Relaxed structures: SrO2

In SrO2, one Sr atom in 12 was replaced by In or Er. All runs used one cell of 36 atoms, in which the atoms and the lattice relaxed.

In substituting for Sr in SrO2 (Cmcm), 1 in 12, spin-polarized, relaxed in HSE06:
{"group": "C2", "cell": {"a": 15.517, "b": 8.112, "c": 9.789, "beta": 90.93}, "sites": [["In", "2b", 0, 0.1652, 0.5], ["O", "4c", 0.0278, 0.1876, 0.7218], ["O", "4c", 0.0471, 0.4673, 0.993], ["O", "4c", 0.0483, 0.4333, 0.4977], ["O", "4c", 0.0599, 0.2173, 0.2299], ["O", "4c", 0.099, 0.9828, 0.4937], ["O", "4c", 0.1172, 0.9673, 0.9931], ["O", "4c", 0.1174, 0.6962, 0.7442], ["O", "4c", 0.1217, 0.6972, 0.2497], ["O", "4c", 0.2118, 0.9706, 0.9978], ["O", "4c", 0.2121, 0.7006, 0.7493], ["O", "4c", 0.2134, 0.9706, 0.4993], ["O", "4c", 0.2164, 0.6975, 0.2501], ["Sr", "2a", 0, 0.1699, 0], ["Sr", "4c", 0.003, 0.4954, 0.2509], ["Sr", "4c", 0.1618, 0.9952, 0.7422], ["Sr", "4c", 0.1668, 0.996, 0.2525], ["Sr", "4c", 0.1675, 0.6751, 0.4988], ["Sr", "4c", 0.1677, 0.6723, 0.9987]]}

In substituting for Sr in SrO2 (Cmcm), 1 in 12, spin-polarized, relaxed in PBEsol:
{"group": "C2", "cell": {"a": 15.553, "b": 8.001, "c": 9.714, "beta": 90.9}, "sites": [["In", "2b", 0, 0.1653, 0.5], ["O", "4c", 0.027, 0.1863, 0.7236], ["O", "4c", 0.0473, 0.4685, 0.9925], ["O", "4c", 0.0488, 0.4366, 0.4983], ["O", "4c", 0.0612, 0.2221, 0.2289], ["O", "4c", 0.097, 0.9765, 0.4936], ["O", "4c", 0.1161, 0.9654, 0.9935], ["O", "4c", 0.1187, 0.6948, 0.7448], ["O", "4c", 0.1223, 0.6969, 0.2493], ["O", "4c", 0.2112, 0.9703, 0.9979], ["O", "4c", 0.2123, 0.9714, 0.4992], ["O", "4c", 0.2138, 0.7017, 0.7496], ["O", "4c", 0.2176, 0.6965, 0.2498], ["Sr", "2a", 0, 0.1686, 0], ["Sr", "4c", 0.0029, 0.5004, 0.251], ["Sr", "4c", 0.1613, 0.9966, 0.7421], ["Sr", "4c", 0.1663, 0.9974, 0.2525], ["Sr", "4c", 0.1685, 0.6691, 0.9988], ["Sr", "4c", 0.1687, 0.6723, 0.4987]]}

In substituting for Sr in SrO2 (Cmcm), 1 in 12, spin-polarized, relaxed in r2SCAN:
{"group": "C2", "cell": {"a": 15.508, "b": 8.12, "c": 9.762, "beta": 90.84}, "sites": [["In", "2b", 0, 0.1671, 0.5], ["O", "4c", 0.0267, 0.1858, 0.7234], ["O", "4c", 0.0479, 0.4687, 0.9931], ["O", "4c", 0.0493, 0.4329, 0.4986], ["O", "4c", 0.0626, 0.2234, 0.2305], ["O", "4c", 0.0943, 0.9771, 0.4935], ["O", "4c", 0.1142, 0.9629, 0.994], ["O", "4c", 0.1188, 0.6939, 0.745], ["O", "4c", 0.1226, 0.6956, 0.2496], ["O", "4c", 0.2102, 0.972, 0.9978], ["O", "4c", 0.2128, 0.9715, 0.4995], ["O", "4c", 0.2149, 0.7034, 0.7494], ["O", "4c", 0.2188, 0.6986, 0.2499], ["Sr", "2a", 0, 0.1716, 0], ["Sr", "4c", 0.0029, 0.4987, 0.2509], ["Sr", "4c", 0.1603, 0.9952, 0.7421], ["Sr", "4c", 0.1653, 0.9955, 0.2528], ["Sr", "4c", 0.1686, 0.6745, 0.4989], ["Sr", "4c", 0.1691, 0.6708, 0.9987]]}

In substituting for Sr in SrO2 (Cmcm), 1 in 12, spin-polarized, relaxed in r2SCAN+rVV10:
{"group": "C2", "cell": {"a": 15.037, "b": 8.237, "c": 9.721, "beta": 90.75}, "sites": [["In", "2b", 0, 0.1713, 0.5], ["O", "4c", 0.0249, 0.1858, 0.7255], ["O", "4c", 0.0494, 0.469, 0.9934], ["O", "4c", 0.0511, 0.4313, 0.4994], ["O", "4c", 0.0673, 0.2279, 0.2304], ["O", "4c", 0.0924, 0.9768, 0.4941], ["O", "4c", 0.1098, 0.9569, 0.9948], ["O", "4c", 0.119, 0.6928, 0.7451], ["O", "4c", 0.1233, 0.6943, 0.2501], ["O", "4c", 0.2086, 0.9735, 0.998], ["O", "4c", 0.2147, 0.9687, 0.4998], ["O", "4c", 0.218, 0.7069, 0.7496], ["O", "4c", 0.2225, 0.7021, 0.2497], ["Sr", "2a", 0, 0.1772, 0], ["Sr", "4c", 0.0032, 0.4964, 0.2508], ["Sr", "4c", 0.1587, 0.9912, 0.7425], ["Sr", "4c", 0.1637, 0.991, 0.2531], ["Sr", "4c", 0.17, 0.677, 0.4993], ["Sr", "4c", 0.1705, 0.6739, 0.9986]]}
